Relaxed structures from a DFT study of C on O's site in HfO2 (Pca21)

They can include metastable forms and reference structures, such as a clean host or a free molecule. Learned potentials proposed many of the starting structures, and made any amorphous part.

A periodic cell (CHf64O127, charge +3, atomic moments summing to 0.7 μB), relaxed in r2SCAN:
192
Lattice="0 10.0601 10.1175 0 10.0601 -10.1175 -10.4923 10.0601 0" pbc="T T T"
O -9.081 19.895 -8.873
O -1.207 10.243 -8.833
O -3.829 14.897 -8.843
O -6.449 15.277 -8.841
O -1.926 12.91 -8.321
O -7.146 17.942 -8.309
Hf -0.171 8.858 -7.584
Hf -2.792 11.211 -7.579
Hf -5.402 13.912 -7.582
Hf -8.033 16.253 -7.582
O -1.393 10.264 -6.28
O -3.993 14.901 -6.315
O -6.637 15.276 -6.315
O -9.251 19.951 -6.326
O -0.687 7.9 -5.754
O -3.21 12.254 -5.769
O -5.912 12.913 -5.77
O -3.285 17.238 -5.765
O -8.562 17.26 -5.774
O -5.922 17.953 -5.777
O -8.678 22.41 -5.842
O -0.369 12.93 -5.735
Hf -7.679 13.909 -5.05
Hf -7.656 18.915 -5.06
Hf -2.456 8.856 -5.035
Hf -5.052 11.241 -5.038
Hf -2.464 13.97 -5.024
Hf -10.308 16.252 -5.047
Hf -5.059 16.262 -5.049
Hf -10.344 21.065 -4.952
O -1.181 5.202 -3.8
O -3.813 9.878 -3.783
O -6.447 10.217 -3.827
O -9.052 14.889 -3.774
O -3.804 14.896 -3.794
O -1.205 15.245 -3.774
O -6.428 15.268 -3.784
O -9.073 19.892 -3.794
O -3.828 19.922 -3.788
O -6.455 20.305 -3.792
O -1.204 10.181 -3.739
O -7.146 12.899 -3.253
O -1.87 12.865 -3.317
O -7.146 17.936 -3.252
O -1.873 17.907 -3.29
O -9.738 22.285 -3.293
O -1.906 7.86 -3.245
O -4.524 12.235 -3.248
O -9.777 17.235 -3.222
O -4.524 17.259 -3.245
O -7.122 22.964 -3.182
Hf -0.153 3.855 -2.513
Hf -2.78 6.199 -2.524
Hf -0.172 8.821 -2.469
Hf -5.408 8.888 -2.527
Hf -8.038 11.228 -2.531
Hf -2.795 11.233 -2.501
Hf -5.421 13.907 -2.509
Hf -0.16 13.88 -2.506
Hf -8.017 16.254 -2.516
Hf -2.795 16.274 -2.497
Hf -5.403 18.94 -2.518
Hf -8.036 21.271 -2.496
O -1.405 5.216 -1.292
O -4.043 9.875 -1.258
O -6.656 10.239 -1.282
O -4.04 14.907 -1.265
O -1.41 15.261 -1.264
O -9.275 19.934 -1.267
O -4.025 19.928 -1.255
O -6.642 20.314 -1.263
O -9.28 24.954 -1.28
O -1.422 10.232 -1.247
O -9.27 14.896 -1.211
O -6.661 15.265 -1.249
O -0.697 2.884 -0.663
O -3.329 7.208 -0.717
O -5.957 7.871 -0.739
O -0.713 7.881 -0.696
O -8.573 12.224 -0.721
O -3.339 12.242 -0.725
O -5.965 12.918 -0.712
O -0.714 12.896 -0.747
O -8.567 17.274 -0.714
O -3.325 17.261 -0.712
O -5.952 17.944 -0.724
O -0.711 17.947 -0.712
O -8.572 22.292 -0.723
O -3.333 22.304 -0.734
O -5.93 22.978 -0.68
O -8.573 27.309 -0.704
Hf -2.484 3.88 -0.042
Hf -5.072 6.211 0.025
Hf -7.687 8.867 -0.014
Hf -2.47 8.891 0.023
Hf -10.322 11.226 -0.007
Hf -5.071 11.241 0.003
Hf -7.693 13.896 0.02
Hf -2.455 13.922 0.015
Hf -10.301 16.293 -0.002
Hf -5.073 16.262 0.008
Hf -2.444 18.939 0.02
Hf -7.688 18.973 -0.016
Hf -10.32 21.292 0.017
Hf -5.058 21.289 0.018
Hf -7.688 23.969 0.022
Hf -10.325 26.313 0.007
O -1.255 5.276 1.196
O -6.466 10.241 1.247
O -3.841 9.88 1.269
O -1.209 10.254 1.268
O -3.842 14.892 1.269
O -6.46 15.284 1.28
O -1.212 15.275 1.266
O -9.07 19.938 1.26
O -3.827 19.922 1.276
O -6.444 20.31 1.263
O -9.076 24.958 1.261
O -9.086 14.908 1.387
O -4.515 7.205 1.821
O -1.909 7.899 1.832
O -9.774 12.201 1.773
O -4.549 12.234 1.817
O -7.167 12.886 1.803
O -1.911 12.915 1.804
O -9.762 17.278 1.801
O -4.542 17.267 1.809
O -1.916 17.943 1.834
O -7.142 17.977 1.78
O -9.779 22.291 1.816
O -4.516 22.277 1.834
O -7.147 22.976 1.826
O -9.783 27.312 1.818
Hf -0.248 3.849 2.296
Hf -8.019 11.164 2.436
Hf -2.778 6.211 2.538
Hf -5.409 8.884 2.528
Hf -0.169 8.907 2.519
Hf -2.792 11.246 2.54
Hf -5.443 13.899 2.549
Hf -0.169 13.913 2.545
Hf -2.806 16.248 2.531
Hf -7.972 16.361 2.485
Hf -5.392 18.967 2.53
Hf -8.028 21.293 2.541
O -1.267 5.151 3.762
O -4.032 9.862 3.798
O -6.676 10.27 3.785
O -1.404 10.262 3.791
O -4.083 14.911 3.803
O -6.781 15.222 3.804
O -1.426 15.276 3.797
O -9.261 19.891 3.798
O -4.025 19.944 3.806
O -6.651 20.284 3.794
O -9.274 24.957 3.802
C -9.567 13.426 4.145
O -0.702 7.929 4.344
O -3.331 12.233 4.345
O -0.697 12.914 4.349
O -8.646 17.091 4.319
O -3.337 17.267 4.338
O -6.009 17.889 4.285
O -8.559 22.278 4.349
O -5.971 12.889 4.365
Hf -2.458 8.907 5.055
Hf -5.059 11.216 5.069
Hf -2.436 13.908 5.08
Hf -5.053 16.28 5.079
Hf -7.695 18.926 5.054
Hf -10.308 21.291 5.064
Hf -7.556 13.95 5.235
Hf -10.399 16.42 5.238
O -1.219 10.253 6.325
O -3.804 14.902 6.339
O -9.045 14.992 6.289
O -9.072 19.921 6.319
O -6.389 15.262 6.363
O -4.522 17.279 6.845
O -7.157 17.922 6.839
O -4.527 12.224 6.869
O -1.903 12.92 6.896
O -9.78 17.309 6.929
O -9.787 22.277 6.883
Hf -0.187 8.939 7.618
Hf -2.794 11.234 7.592
Hf -8.011 16.275 7.642
Hf -5.357 13.892 7.65
O -1.41 10.256 8.864
O -4.024 14.915 8.872
O -6.648 15.266 8.868
O -9.275 19.927 8.85

A periodic cell (CHf64O127, charge +6), relaxed in r2SCAN:
192
Lattice="0 10.0601 10.1175 0 10.0601 -10.1175 -10.4923 10.0601 0" pbc="T T T"
O -6.433 15.287 -8.855
O -9.113 19.821 -8.852
O -1.217 10.225 -8.829
O -3.763 14.934 -8.814
O -1.953 12.843 -8.329
O -7.141 17.952 -8.317
Hf -0.213 8.836 -7.569
Hf -5.424 13.92 -7.574
Hf -8.048 16.265 -7.588
Hf -2.85 11.185 -7.545
O -1.489 10.198 -6.283
O -4.013 14.888 -6.29
O -6.665 15.287 -6.311
O -9.339 20.181 -6.316
O -0.729 7.882 -5.762
O -3.358 12.212 -5.753
O -0.788 12.816 -5.797
O -5.984 12.895 -5.788
O -8.613 17.341 -5.823
O -3.324 17.272 -5.803
O -5.95 17.963 -5.767
Hf -5.065 16.269 -5.056
Hf -2.495 8.867 -5.013
Hf -0.016 11.153 -4.974
Hf -5.097 11.251 -5.024
Hf -7.696 13.928 -5.028
Hf -2.485 13.894 -5.028
Hf -10.329 16.274 -5.02
Hf -7.688 18.931 -5.019
O -1.168 5.208 -3.756
O -3.842 9.886 -3.76
O -6.482 10.218 -3.798
O -3.829 14.88 -3.753
O -6.425 15.289 -3.784
O -9.134 19.946 -3.789
O -3.808 19.93 -3.766
O -6.461 20.326 -3.78
O -1.236 10.214 -3.742
O -9.044 14.903 -3.69
O -1.263 15.185 -3.724
O -9.445 22.511 -3.669
O -1.703 17.744 -3.483
O -1.886 7.87 -3.259
O -1.788 12.793 -3.304
O -4.47 17.291 -3.272
O -7.139 17.96 -3.258
O -4.528 12.246 -3.229
O -7.133 12.922 -3.226
O -9.755 17.273 -3.25
O -7.041 22.923 -2.968
Hf -0.139 3.853 -2.474
Hf -2.729 6.218 -2.47
Hf -5.411 8.936 -2.492
Hf -0.169 8.861 -2.513
Hf -2.812 11.237 -2.48
Hf -8.034 11.258 -2.514
Hf -5.4 13.938 -2.526
Hf -0.166 13.901 -2.52
Hf -2.808 16.247 -2.497
Hf -8.016 16.315 -2.499
Hf -5.372 18.951 -2.519
Hf -8.032 21.212 -2.464
O -6.645 10.248 -1.267
O -6.654 15.284 -1.268
O -1.381 15.258 -1.26
O -9.293 19.964 -1.267
O -6.634 20.326 -1.26
O -9.25 24.957 -1.339
O -1.377 5.238 -1.231
O -4.035 9.88 -1.243
O -1.421 10.248 -1.249
O -4.033 14.912 -1.228
O -4.027 19.945 -1.239
O -9.268 14.901 -1.012
O -0.73 7.906 -0.756
O -0.711 12.89 -0.788
O -3.323 17.28 -0.755
O -5.96 17.932 -0.773
O -8.61 22.317 -0.766
O -0.721 2.832 -0.73
O -3.318 7.228 -0.713
O -5.947 7.89 -0.73
O -8.548 12.241 -0.69
O -3.355 12.255 -0.707
O -5.986 12.932 -0.661
O -8.611 17.317 -0.75
O -0.724 17.938 -0.729
O -3.329 22.324 -0.734
O -8.548 27.302 -0.72
O -5.893 23.029 -0.625
Hf -7.636 13.943 -0.063
Hf -2.438 3.872 0.007
Hf -5.04 6.228 0.047
Hf -7.683 8.846 -0.011
Hf -2.474 8.913 0.016
Hf -10.351 11.221 -0.018
Hf -5.069 11.226 0
Hf -2.435 13.93 0.021
Hf -5.071 16.293 0.023
Hf -10.385 16.382 0.019
Hf -2.457 18.938 0.034
Hf -7.694 18.992 -0.041
Hf -10.331 21.313 0.043
Hf -5.056 21.324 0.034
Hf -7.67 23.985 -0.003
Hf -10.313 26.311 0.001
O -9.07 24.962 1.249
O -1.071 5.119 1.283
O -3.856 9.896 1.278
O -1.224 10.239 1.272
O -6.516 10.307 1.267
O -3.807 14.878 1.331
O -6.414 15.259 1.301
O -1.203 15.277 1.276
O -9.071 19.939 1.264
O -3.845 19.923 1.291
O -6.449 20.355 1.272
O -1.821 7.805 1.714
O -9.798 12.165 1.709
O -7.097 18.019 1.656
O -4.494 7.235 1.83
O -4.615 12.242 1.81
O -1.906 12.897 1.777
O -9.664 17.226 1.792
O -4.51 17.297 1.753
O -1.915 17.933 1.829
O -9.789 22.299 1.826
O -4.531 22.295 1.841
O -7.172 22.988 1.813
O -9.796 27.31 1.802
O -7.291 13.043 1.995
O -8.903 14.665 2.041
Hf -8.109 11.057 2.432
Hf -0.173 8.915 2.503
Hf -2.806 11.256 2.536
Hf -5.41 18.976 2.487
Hf -0.345 3.646 2.57
Hf -2.745 6.212 2.576
Hf -5.428 8.876 2.553
Hf -5.303 13.915 2.585
Hf -0.181 13.922 2.558
Hf -2.82 16.28 2.56
Hf -8.035 21.312 2.557
Hf -7.92 16.616 2.695
C -8.063 13.877 2.832
O -7.283 14.764 3.585
O -8.752 13.081 3.721
O -1.316 5.175 3.847
O -4.059 9.9 3.809
O -6.751 10.251 3.796
O -1.439 10.289 3.783
O -1.502 15.261 3.829
O -9.31 19.918 3.808
O -4.114 19.911 3.835
O -6.692 20.177 3.81
O -9.303 24.987 3.832
O -4.243 15.016 3.869
O -6.255 17.541 4.026
O -0.785 7.943 4.216
O -3.406 12.334 4.267
O -3.411 17.32 4.335
O -0.724 12.919 4.352
O -8.786 17.204 4.401
O -8.579 22.29 4.365
O -6.082 12.849 4.454
Hf -2.48 8.933 5.029
Hf -5.072 11.241 5.092
Hf -2.437 13.9 5.134
Hf -7.765 18.952 5.102
Hf -10.327 21.311 5.074
Hf -5.035 16.38 5.236
Hf -0.118 6.5 5.393
Hf -7.734 13.705 5.515
O -9.134 15.06 6.157
O -6.457 15.17 6.229
O -1.226 10.224 6.334
O -9.08 19.933 6.338
O -3.793 14.955 6.38
O -7.042 17.853 6.742
O -4.481 12.262 6.848
O -1.873 12.917 6.884
O -4.469 17.328 6.905
O -9.777 22.288 6.896
O -9.7 17.369 6.999
Hf -2.789 11.247 7.618
Hf -8.01 16.279 7.601
Hf -0.174 8.962 7.659
Hf -5.301 13.919 7.683
O -6.609 15.298 8.813
O -1.427 10.231 8.868
O -3.98 14.924 8.909
O -9.264 19.943 8.865

A periodic cell (CHf64O127, charge +5, atomic moments summing to 0.7 μB), relaxed in r2SCAN:
192
Lattice="0 10.0601 10.1175 0 10.0601 -10.1175 -10.4923 10.0601 0" pbc="T T T"
O -1.206 10.25 -8.838
O -3.841 14.912 -8.843
O -6.468 15.295 -8.829
O -9.088 19.929 -8.85
O -1.945 12.916 -8.334
O -7.138 17.964 -8.324
Hf -0.171 8.862 -7.573
Hf -2.809 11.214 -7.58
Hf -5.414 13.931 -7.576
Hf -8.05 16.263 -7.614
O -1.403 10.278 -6.279
O -4.01 14.916 -6.308
O -6.65 15.304 -6.315
O -9.252 20.024 -6.316
O -0.695 7.922 -5.752
O -3.228 12.267 -5.772
O -5.927 12.934 -5.776
O -8.578 17.292 -5.809
O -3.305 17.262 -5.797
O -5.925 17.976 -5.778
O -8.737 22.603 -5.806
C -9.718 23.561 -5.772
O -0.469 12.948 -5.702
Hf -5.068 11.265 -5.052
Hf -7.683 13.927 -5.056
Hf -10.315 16.259 -5.064
Hf -7.661 18.922 -5.061
Hf -2.466 8.866 -5.041
Hf -2.489 13.973 -5.012
Hf -5.064 16.281 -5.048
Hf -10.371 21.059 -4.932
O -1.193 5.213 -3.806
O -3.831 9.886 -3.793
O -6.464 10.272 -3.836
O -9.066 14.9 -3.788
O -3.796 14.92 -3.781
O -6.424 15.283 -3.786
O -9.08 19.905 -3.792
O -3.803 19.913 -3.785
O -6.451 20.309 -3.789
O -1.22 10.174 -3.736
O -1.152 15.169 -3.739
O -1.674 17.741 -3.477
O -1.915 7.864 -3.256
O -1.904 12.837 -3.293
O -4.465 17.293 -3.258
O -7.135 17.931 -3.27
O -9.745 22.308 -3.305
O -4.543 12.247 -3.248
O -7.167 12.925 -3.243
O -9.778 17.246 -3.244
O -7.107 22.968 -3.169
Hf -5.409 8.936 -2.578
Hf -0.161 3.87 -2.521
Hf -2.791 6.208 -2.531
Hf -0.185 8.809 -2.469
Hf -8.04 11.246 -2.537
Hf -2.827 11.218 -2.496
Hf -5.441 13.917 -2.504
Hf -8.024 16.261 -2.523
Hf -2.784 16.264 -2.492
Hf -5.405 18.94 -2.518
Hf -8.037 21.261 -2.491
Hf -0.244 13.787 -2.398
O -9.226 25.03 -1.54
O -1.415 5.222 -1.298
O -4.068 9.866 -1.251
O -6.64 10.236 -1.275
O -4.048 14.915 -1.261
O -6.673 15.281 -1.251
O -9.282 19.938 -1.272
O -4.015 19.927 -1.259
O -6.648 20.32 -1.266
O -1.431 10.24 -1.248
O -9.278 14.895 -1.194
O -1.433 15.231 -1.232
O -6.149 7.714 -0.943
O -0.738 17.907 -0.78
O -8.614 22.316 -0.756
O -0.702 2.887 -0.667
O -3.388 7.237 -0.738
O -0.741 7.879 -0.71
O -8.566 12.216 -0.697
O -3.353 12.245 -0.727
O -5.981 12.937 -0.698
O -0.747 12.892 -0.675
O -8.583 17.291 -0.74
O -3.324 17.28 -0.747
O -5.959 17.955 -0.737
O -3.331 22.307 -0.748
O -5.925 22.951 -0.671
O -8.629 27.361 -0.557
Hf -2.487 3.881 -0.052
Hf -5.064 6.202 0.035
Hf -2.492 8.9 0.018
Hf -7.695 8.953 0.032
Hf -10.326 11.239 -0.007
Hf -5.074 11.263 0.003
Hf -7.707 13.919 0.03
Hf -10.303 16.313 -0.005
Hf -5.088 16.284 -0.005
Hf -2.444 18.946 0.019
Hf -7.692 18.977 -0.023
Hf -10.324 21.266 0.033
Hf -5.052 21.273 0.025
Hf -7.68 23.932 0.025
Hf -10.366 26.292 -0.016
Hf -2.506 13.922 0.053
O -1.267 5.28 1.186
O -9.076 19.957 1.248
O -9.106 24.959 1.166
O -3.861 9.896 1.272
O -6.482 10.269 1.255
O -1.235 10.274 1.262
O -3.867 14.915 1.274
O -6.475 15.309 1.268
O -1.236 15.291 1.27
O -3.825 19.928 1.269
O -6.451 20.319 1.257
O -9.104 14.916 1.458
O -4.529 7.237 1.786
O -1.921 7.905 1.797
O -9.79 12.231 1.8
O -4.546 12.264 1.798
O -7.167 12.922 1.827
O -1.936 12.941 1.834
O -9.759 17.314 1.764
O -4.538 17.287 1.785
O -7.151 17.995 1.77
O -1.911 17.96 1.823
O -9.79 22.304 1.811
O -4.527 22.289 1.836
O -7.16 22.988 1.82
O -9.817 27.305 1.821
Hf -0.303 3.865 2.285
Hf -2.793 6.233 2.535
Hf -5.417 8.897 2.539
Hf -0.177 8.932 2.485
Hf -8.028 11.21 2.451
Hf -2.805 11.265 2.541
Hf -5.417 13.948 2.502
Hf -0.184 13.922 2.54
Hf -2.805 16.269 2.531
Hf -7.989 16.408 2.515
Hf -5.396 18.98 2.519
Hf -8.04 21.309 2.546
O -1.305 5.164 3.761
O -4.026 9.863 3.797
O -6.68 10.297 3.795
O -1.413 10.295 3.789
O -4.077 14.922 3.805
O -6.724 15.255 3.798
O -1.427 15.297 3.798
O -9.283 19.922 3.785
O -4.033 19.956 3.802
O -6.658 20.303 3.78
O -9.271 24.974 3.762
O -0.743 7.957 4.236
O -6.028 17.896 4.25
O -5.934 12.861 4.329
O -8.705 17.135 4.323
O -3.349 17.286 4.319
O -3.334 12.236 4.355
O -0.698 12.935 4.351
O -8.57 22.291 4.355
Hf -2.451 8.927 5.019
Hf -7.717 18.945 5.011
Hf -5.024 11.181 5.086
Hf -2.443 13.924 5.075
O -9.378 14.559 5.111
Hf -5.049 16.321 5.072
Hf -10.321 21.307 5.068
Hf -7.317 13.916 5.226
Hf -0.039 6.48 5.287
O -1.21 10.201 6.33
O -3.827 14.905 6.346
O -9.081 19.902 6.32
O -6.435 15.3 6.407
O -4.519 17.305 6.817
O -7.114 17.993 6.755
O -4.524 12.217 6.872
O -1.896 12.915 6.884
O -9.794 22.272 6.897
O -9.614 17.193 6.952
Hf -0.137 8.906 7.611
Hf -2.776 11.235 7.595
Hf -5.328 13.874 7.693
Hf -7.786 16.537 7.93
O -1.385 10.229 8.846
O -4.012 14.919 8.885
O -6.598 15.204 8.927
O -9.26 19.912 8.86

A periodic cell (CHf32O63, charge +4), relaxed in r2SCAN:
96
Lattice="10.4923 0 0 5.2462 -10.0601 0 5.2462 0 -10.1175" pbc="T T T"
Hf 15.894 -8.855 -10.103
Hf 10.655 -8.845 -10.079
Hf 13.288 -6.168 -10.068
Hf 10.674 -3.775 -10.098
Hf 7.999 -1.163 -10.104
Hf 13.276 -1.101 -10.108
O 14.488 -9.82 -8.854
O 17.105 -5.187 -8.86
O 9.181 -4.697 -8.928
O 19.759 -9.814 -8.816
O 14.51 -4.785 -8.835
O 6.639 -0.153 -8.846
O 11.881 -0.146 -8.847
O 11.869 -5.158 -8.711
O 16.428 -7.858 -8.284
O 11.201 -7.849 -8.275
O 8.53 -7.152 -8.298
O 13.817 -7.168 -8.283
O 5.947 -2.804 -8.313
O 11.22 -2.789 -8.318
O 8.556 -2.102 -8.269
O 13.837 -2.088 -8.305
Hf 10.184 -6.11 -7.869
Hf 12.988 -8.897 -7.675
Hf 18.164 -8.87 -7.569
Hf 15.559 -6.168 -7.574
Hf 7.665 -3.798 -7.596
Hf 13.01 -3.718 -7.623
Hf 5.09 -1.108 -7.581
Hf 10.314 -1.119 -7.609
O 9.187 -4.91 -6.353
O 9.075 -9.846 -6.258
O 14.309 -9.762 -6.313
O 6.442 -5.163 -6.294
O 14.242 -4.832 -6.302
O 11.715 -0.187 -6.309
O 6.483 -0.093 -6.301
C 11.279 -6.798 -6.025
O 7.234 -7.843 -5.763
O 12.315 -3.002 -5.785
O 7.176 -2.818 -5.774
O 4.508 -2.153 -5.796
O 9.784 -2.077 -5.811
O 12.244 -7.647 -5.704
O 10.094 -7.224 -5.671
O 15.056 -7.199 -5.742
Hf 8.072 -1.121 -5.072
Hf 15.952 -8.883 -5.025
Hf 7.977 -6.123 -5.008
Hf 5.455 -3.769 -5.02
Hf 13.238 -1.231 -5.041
Hf 10.594 -9.153 -4.874
Hf 13.567 -6.123 -4.848
Hf 10.515 -3.645 -4.841
O 11.904 -5.174 -3.984
O 14.507 -9.835 -3.782
O 9.27 -4.873 -3.762
O 6.651 -0.234 -3.764
O 11.9 -0.185 -3.775
O 9.235 -9.992 -3.725
O 6.701 -5.194 -3.74
O 14.639 -4.836 -3.736
O 8.678 -2.236 -3.364
O 8.614 -7.267 -3.342
O 3.342 -2.238 -3.278
O 5.959 -7.868 -3.221
O 11.2 -7.922 -3.243
O 5.984 -2.84 -3.223
O 11.216 -2.803 -3.177
O 13.866 -7.172 -3.129
Hf 7.686 -8.874 -2.485
Hf 12.925 -8.875 -2.48
Hf 10.29 -6.244 -2.511
Hf 7.726 -3.811 -2.479
Hf 12.953 -3.849 -2.499
Hf 10.311 -1.092 -2.48
Hf 5.156 -6.197 -2.391
Hf 5.061 -1.225 -2.431
O 11.687 -5.207 -1.331
O 3.828 -4.823 -1.279
O 6.453 -0.155 -1.251
O 9.063 -9.864 -1.238
O 14.329 -9.815 -1.242
O 6.484 -5.165 -1.173
O 9.083 -4.828 -1.243
O 1.198 -0.153 -1.236
O 12.381 -7.851 -0.723
O 7.137 -7.83 -0.719
O 9.743 -7.185 -0.725
O 1.909 -2.854 -0.716
O 7.152 -2.782 -0.724
O 4.504 -2.15 -0.684
O 9.752 -2.137 -0.728
O 4.553 -7.108 -0.573
Hf 13.208 -6.143 -0.04
Hf 10.645 -3.821 -0.013

A periodic cell (CHf32O63, charge +3, atomic moments summing to 0.7 μB), relaxed in r2SCAN:
96
Lattice="10.4923 0 0 5.2462 -10.0601 0 5.2462 0 -10.1175" pbc="T T T"
Hf 10.688 -8.864 -10.09
Hf 13.274 -6.191 -10.053
Hf 10.676 -3.812 -10.108
Hf 8.038 -1.103 -10.086
O 14.531 -9.841 -8.885
O 19.778 -9.847 -8.872
O 17.132 -5.213 -8.92
O 9.261 -4.781 -8.882
O 14.527 -4.799 -8.858
O 11.908 -0.153 -8.874
O 6.667 -0.147 -8.844
O 11.899 -5.18 -8.675
O 5.921 -2.836 -8.351
O 11.228 -2.788 -8.376
O 16.475 -7.864 -8.315
O 11.2 -7.844 -8.258
O 8.601 -7.169 -8.281
O 13.829 -7.185 -8.271
O 8.594 -2.142 -8.344
O 13.821 -2.111 -8.337
Hf 10.265 -6.121 -7.69
Hf 12.959 -8.861 -7.571
Hf 18.21 -8.874 -7.601
Hf 15.576 -6.178 -7.624
Hf 7.652 -3.805 -7.621
Hf 12.995 -3.722 -7.579
Hf 5.102 -1.143 -7.622
Hf 10.331 -1.121 -7.636
O 14.375 -9.839 -6.355
O 8.958 -4.867 -6.358
O 9.151 -9.802 -6.324
O 6.366 -5.174 -6.319
O 14.196 -4.916 -6.33
O 6.478 -0.22 -6.328
O 11.761 -0.203 -6.341
O 4.449 -2.222 -5.891
O 9.751 -2.113 -5.892
O 7.287 -7.881 -5.773
O 15.151 -7.237 -5.785
O 12.281 -2.977 -5.778
O 7.125 -2.832 -5.81
O 12.518 -8.015 -5.675
O 10.158 -6.915 -5.57
C 11.145 -5.901 -5.562
Hf 13.299 -1.179 -5.107
Hf 8.049 -1.144 -5.124
Hf 10.732 -8.967 -5.009
Hf 15.968 -8.938 -5.046
Hf 13.511 -6.362 -5.015
Hf 7.943 -6.133 -5.022
Hf 5.374 -3.817 -5.041
Hf 10.44 -3.611 -4.842
O 11.589 -5.544 -4.3
O 9.286 -9.893 -3.824
O 14.539 -9.904 -3.811
O 6.627 -5.215 -3.758
O 9.209 -4.878 -3.753
O 14.505 -4.866 -3.766
O 6.673 -0.213 -3.807
O 11.917 -0.231 -3.796
O 8.767 -2.33 -3.461
O 3.389 -2.165 -3.372
O 8.57 -7.237 -3.28
O 5.999 -2.829 -3.286
O 11.186 -7.963 -3.171
O 5.965 -7.906 -3.247
O 13.863 -7.22 -3.188
O 11.309 -2.919 -3.156
Hf 7.705 -8.898 -2.525
Hf 12.953 -8.902 -2.516
Hf 10.25 -6.277 -2.493
Hf 5.107 -6.217 -2.468
Hf 7.696 -3.849 -2.512
Hf 10.341 -1.153 -2.502
Hf 5.09 -1.149 -2.549
Hf 13.137 -3.658 -2.299
O 11.755 -5.178 -1.471
O 9.11 -9.879 -1.28
O 14.348 -9.884 -1.288
O 9.068 -4.86 -1.25
O 1.227 -0.188 -1.256
O 6.467 -0.198 -1.27
O 6.473 -5.21 -1.185
O 3.879 -4.888 -1.231
O 4.405 -2.296 -0.904
O 7.14 -2.808 -0.768
O 9.75 -2.195 -0.777
O 7.185 -7.879 -0.711
O 12.427 -7.892 -0.718
O 4.558 -7.201 -0.672
O 9.781 -7.172 -0.677
O 1.9 -2.823 -0.629
Hf 10.639 -3.873 -0.052
Hf 10.687 -8.869 -0.003
Hf 13.281 -6.21 -0.014
Hf 8.038 -1.139 -0.016

A periodic cell (CHf32O63, charge +6), relaxed in r2SCAN:
96
Lattice="10.4923 0 0 5.2462 -10.0601 0 5.2462 0 -10.1175" pbc="T T T"
Hf 10.596 -3.741 -10.111
O 14.532 -9.894 -8.855
O 6.646 -0.177 -8.86
O 11.896 -0.191 -8.862
O 19.817 -9.778 -8.819
O 17.128 -5.201 -8.833
O 14.473 -4.887 -8.844
O 9.253 -4.808 -8.849
O 5.932 -2.817 -8.362
O 8.612 -2.177 -8.369
O 13.855 -2.081 -8.384
O 16.319 -7.88 -8.293
O 8.465 -7.235 -8.34
O 13.572 -7.166 -8.273
O 11.313 -2.981 -8.326
O 11.35 -7.665 -8.236
O 11.961 -5.523 -7.82
Hf 13.062 -9.165 -7.622
C 12.349 -6.832 -7.646
Hf 7.636 -3.775 -7.586
Hf 10.367 -1.268 -7.616
Hf 5.06 -1.135 -7.602
Hf 18.12 -8.934 -7.549
Hf 9.886 -6.19 -7.502
Hf 15.607 -6.163 -7.489
Hf 13.154 -3.634 -7.403
O 11.685 -10.047 -6.324
O 9.027 -9.936 -6.302
O 14.312 -9.901 -6.289
O 12.411 -7.266 -6.34
O 8.989 -4.849 -6.263
O 11.672 -0.233 -6.317
O 6.397 -5.18 -6.236
O 14.242 -4.94 -6.239
O 14.817 -2.353 -5.986
O 7.027 -2.732 -5.862
O 9.696 -2.173 -5.899
O 7.128 -7.889 -5.784
O 9.704 -7.23 -5.771
O 15.002 -7.277 -5.747
O 12.241 -2.938 -5.736
Hf 10.512 -8.923 -5.009
Hf 15.934 -8.908 -5.016
Hf 5.394 -3.812 -5.002
Hf 8.018 -1.173 -5.035
Hf 13.226 -1.213 -5.033
Hf 7.966 -6.234 -4.93
Hf 13.447 -6.247 -4.785
Hf 10.439 -3.583 -4.725
O 11.899 -5.1 -3.989
O 9.265 -9.908 -3.797
O 14.489 -9.89 -3.768
O 9.279 -4.934 -3.751
O 6.624 -0.176 -3.802
O 11.903 -0.199 -3.773
O 14.604 -4.885 -3.72
O 11.436 -7.744 -3.558
O 6.693 -5.211 -3.629
O 8.788 -2.369 -3.483
O 6.042 -2.797 -3.298
O 3.416 -2.228 -3.328
O 6.01 -7.867 -3.241
O 8.687 -7.287 -3.243
O 13.95 -7.216 -3.1
O 11.282 -2.775 -3.118
Hf 10.406 -6.22 -2.596
Hf 7.709 -8.894 -2.499
Hf 12.945 -8.904 -2.511
Hf 7.721 -3.811 -2.469
Hf 13 -3.847 -2.523
Hf 5.102 -1.163 -2.53
Hf 10.344 -1.095 -2.474
Hf 5.178 -6.214 -2.372
O 9.106 -9.868 -1.266
O 14.367 -9.821 -1.25
O 11.743 -5.221 -1.333
O 9.157 -4.812 -1.295
O 6.49 -0.161 -1.287
O 3.873 -4.814 -1.247
O 1.229 -0.172 -1.248
O 6.52 -5.2 -0.982
O 12.361 -7.852 -0.782
O 9.796 -7.211 -0.769
O 7.127 -2.774 -0.778
O 9.75 -2.164 -0.771
O 4.527 -2.147 -0.763
O 7.16 -7.857 -0.718
O 1.939 -2.876 -0.714
O 4.549 -7.169 -0.605
Hf 8.193 -6.191 -0.141
Hf 5.409 -8.88 -0.037
Hf 10.691 -8.9 -0.001
Hf 13.244 -6.164 -0.044
Hf 10.677 -3.836 -0.021
Hf 2.786 -1.186 -0.04
Hf 8.053 -1.136 -0.019
